Computed properties of Cd4Zn2Se2Te3S (P1)

This crystal was built from Cd2ZnSeTe2 (Cmc21) by replacing 25% of the Te by S in an ordered pattern.

Method
Our DFT code relaxed the cell in HSE06, with our DFT code's soft PAW datasets, plane waves to 420 eV, Gaussian smearing of 0.02 eV, and energies, forces and stresses corrected to twice the k-points along each axis by r2SCAN's change. A copy was also relaxed with r2SCAN (our DFT code).

Computing times, on virtual CPUs of a shared AMD EPYC server
Method | k-points | One run
HSE06 (our DFT code) | 3×3×3 | 2.3 min on 2 CPUs
r2SCAN (our DFT code) | 4×4×4 | 98 s on 2 CPUs
One run is the wall time to compute the 12-atom cell from scratch, at fixed geometry with those k-points, plus any analysis of its bands, orbitals and charges, which differs between methods. Semilocal runs correct the energies, forces and stresses of HSE06 (our DFT code) for a coarse k-mesh, and a single run's time leaves them out.

Spin-orbit coupling is left out of the properties listed below, though the crystal holds Te. The formation energy's elemental references include the S8 molecule. The HSE06 k-mesh is coarse, which can put its gap about 0.05 eV off.

Structure
The crystal is triclinic (P1). Its primitive cell in POSCAR format:
Cd4Zn2Se2Te3S
1.0
6.5726 -3.7929 0.0086
6.5391 3.7345 0.0219
0.0165 0.0126 7.0916
Zn Se Cd S Te
2 2 4 1 3
Direct
0.3549 0.6722 0.5116
0.6444 0.3565 0.0194
0.3549 0.6544 0.8657
0.646 0.3557 0.3702
0.3345 0.9775 0.034
0.6415 0.018 0.4925
0.0214 0.6662 0.9939
0.0038 0.3077 0.4923
0.3354 0.9773 0.3952
0.656 0.0219 0.8912
0.0217 0.6663 0.3924
0.9855 0.3262 0.891

Stability
At 0 K, HSE06 finds no imaginary vibration at the zone centre. Its HSE06 energy of mixing from Cd2ZnSeTe2 and Cd2ZnSeS2 in the Cmc21 structure is +11 meV/atom.

Properties
Property | Method and value
Band gap (eV) | HSE06 gives 1.62, r2SCAN gives 1.22
Formation energy (eV/atom) | HSE06 gives −0.691, r2SCAN gives −0.673
Volume per atom (Å³) | HSE06 gives 29.16, r2SCAN gives 28.93

In HSE06 the gap is direct. LDA in the program GPAW disagrees on the band gap, giving 0.46 eV. PBEsol in our DFT code disagrees on the band gap, giving 0.68 eV.